Relaxed structures: ScAlO3

Films of ScAlO3 with (11-20) faces were cut to different thicknesses. Each has the bulk's composition, and bare surfaces. Indices refer to the conventional cell of the ordered crystal (R3c). The in-plane lattice was held at the bulk's, and all atoms relaxed.

The (11-20) surface of ScAlO3 (R3c), 5.1 Å film, relaxed in PBEsol (VASP):
20
Lattice="7.3118 0 0 -0.2806 5.261 0 0 0 17.6146" pbc="T T F"
O 0.937 2.879 6.717
O 6.567 0.696 6.874
O 4.245 4.435 6.864
Sc 6.332 3.928 7.231
Al 0.776 1.341 7.633
Sc 2.452 3.99 7.612
Al 4.89 0.771 7.75
O 2.974 0.988 7.977
O 0.611 4.825 8.345
O 5.373 2.452 8.385
O 5.233 5.082 9.23
O 0.751 2.195 9.269
O 2.833 3.619 9.638
Al 4.749 3.401 9.864
Sc 2.592 1.36 10.002
Al 0.635 3.972 9.982
Sc 6.473 1.297 10.384
O 6.426 3.327 10.74
O 4.385 1.805 10.75
O 1.077 0.249 10.898

The (11-20) surface of ScAlO3 (R3c), 7.6 Å film, relaxed in PBEsol (VASP):
30
Lattice="7.3118 0 0 -0.2806 5.261 0 0 0 20.1496" pbc="T T F"
O 0.881 2.893 6.744
O 4.24 4.469 6.786
O 6.612 0.684 6.905
Sc 6.347 3.919 7.375
Sc 2.417 4.031 7.495
Al 4.871 0.813 7.617
Al 0.847 1.295 7.615
O 2.85 0.997 7.807
O 5.295 2.465 8.485
O 0.603 4.741 8.503
O 5.072 5.185 9.137
O 0.699 2.01 9.285
O 2.812 3.514 9.431
Sc 2.627 1.377 9.926
Al 4.595 3.697 10.039
Al 0.939 3.697 10.111
Sc 6.283 1.377 10.224
O 6.467 3.514 10.719
O 4.355 2.01 10.865
O 1.416 5.185 11.013
O 4.259 4.741 11.647
O 1.639 2.465 11.665
O 6.505 0.997 12.343
Al 1.215 0.813 12.533
Al 4.503 1.295 12.534
Sc 6.073 4.031 12.655
Sc 2.691 3.919 12.774
O 2.956 0.684 13.245
O 4.536 2.893 13.406
O 0.584 4.469 13.364

The (11-20) surface of ScAlO3 (R3c), 10.1 Å film, relaxed in PBEsol (VASP):
40
Lattice="7.3118 0 0 -0.2806 5.261 0 0 0 22.6847" pbc="T T F"
O 0.865 2.914 6.738
O 4.231 4.465 6.758
O 6.607 0.68 6.944
Sc 6.333 3.922 7.405
Sc 2.417 4.027 7.496
Al 4.829 0.798 7.602
Al 0.867 1.307 7.602
O 2.835 0.994 7.785
O 5.237 2.448 8.462
O 0.607 4.757 8.534
O 4.991 5.162 9.141
O 0.718 2.031 9.254
O 2.817 3.513 9.432
Sc 2.634 1.39 9.955
Sc 6.272 1.393 10.094
Al 0.946 3.738 10.103
Al 4.57 3.66 10.072
O 6.447 3.517 10.639
O 4.358 1.936 10.951
O 1.452 5.222 11.119
O 1.592 2.592 11.565
O 4.217 4.566 11.734
O 6.587 0.886 12.046
Al 4.711 1.03 12.613
Al 1.086 1.107 12.581
Sc 6.131 4.023 12.59
Sc 2.494 4.02 12.729
O 2.958 0.882 13.252
O 0.578 4.661 13.431
O 5.131 2.531 13.544
O 0.748 2.127 14.151
O 5.097 5.079 14.223
O 2.695 3.624 14.899
Al 4.688 3.429 15.082
Al 0.726 3.937 15.082
Sc 2.558 1.397 15.189
Sc 6.473 1.291 15.28
O 6.467 3.311 15.741
O 1.005 0.283 15.947
O 4.371 1.834 15.927
